Tetragonal MgY2Se3 from first principles

The starting structure is a calculated one from the Alexandria database (agm005756018).

Our DFT code relaxed the cell in r2SCAN, with our DFT code's soft PAW datasets, plane waves to 500 eV, Gaussian smearing of 0.1 eV. A copy was also relaxed with PBEsol (our DFT code) and the machine-learned potential PET-OMat-S.

Computing times, on virtual CPUs of a shared AMD EPYC server
Method | k-points | One run
r2SCAN (our DFT code) | 9×9×9 | 50 s on 1 CPU
r2SCAN (VASP) | 9×9×9 | not given
PBEsol (our DFT code) | 9×9×9 | 32 s on 1 CPU
r2SCAN+SOC (our DFT code) | 9×9×9 | 49 s on 2 CPUs
mBEEF (VASP) | 9×9×9 | not given
HSE06 (our DFT code) | 9×9×9 | 46 s on 12 CPUs
HSE12s (our DFT code) | 9×9×9 | 55 s on 12 CPUs
PET-OMat-S | n/a | under 1 s on 1 CPU
One run is the wall time to compute the 6-atom cell from scratch, at fixed geometry with those k-points, plus any analysis of its bands, orbitals and charges, which differs between methods.

The density of states is a broadened average over interpolated bands, and can be 20% or more from the value at the Fermi level itself.

{"space_group": "I4/mmm (No. 139)", "abc_angstrom": [3.992, 3.992, 17.303], "angles": [90, 90, 90], "sites": [["Mg", "2a", 0, 0, 0], ["Se", "2b", 0, 0, 0.5], ["Se", "4e", 0, 0, 0.1558], ["Y", "4e", 0, 0, 0.3242]]}

Property | r2SCAN | PBEsol | PET-OMat-S
Formation energy (eV/atom) | −1.813 | −1.638 | −1.577
Volume per atom (Å³) | 22.98 | 22.29 | 23.19
Bulk modulus (GPa) | n/a | 78 | 68
Density of states at E_F (states/eV per atom) | 0.29 | 0.31 | n/a
Shear modulus (GPa) | n/a | 45 | 39
Debye temperature from elasticity (K) | n/a | 337 | 318
Highest phonon at Γ (cm⁻¹) | n/a | 244 | 233

It has no band gap in r2SCAN, and the states at the Fermi level are mainly Y d. It has none in HSE06 or HSE12s either.

At 0 K, PBEsol finds no imaginary vibration at the zone centre.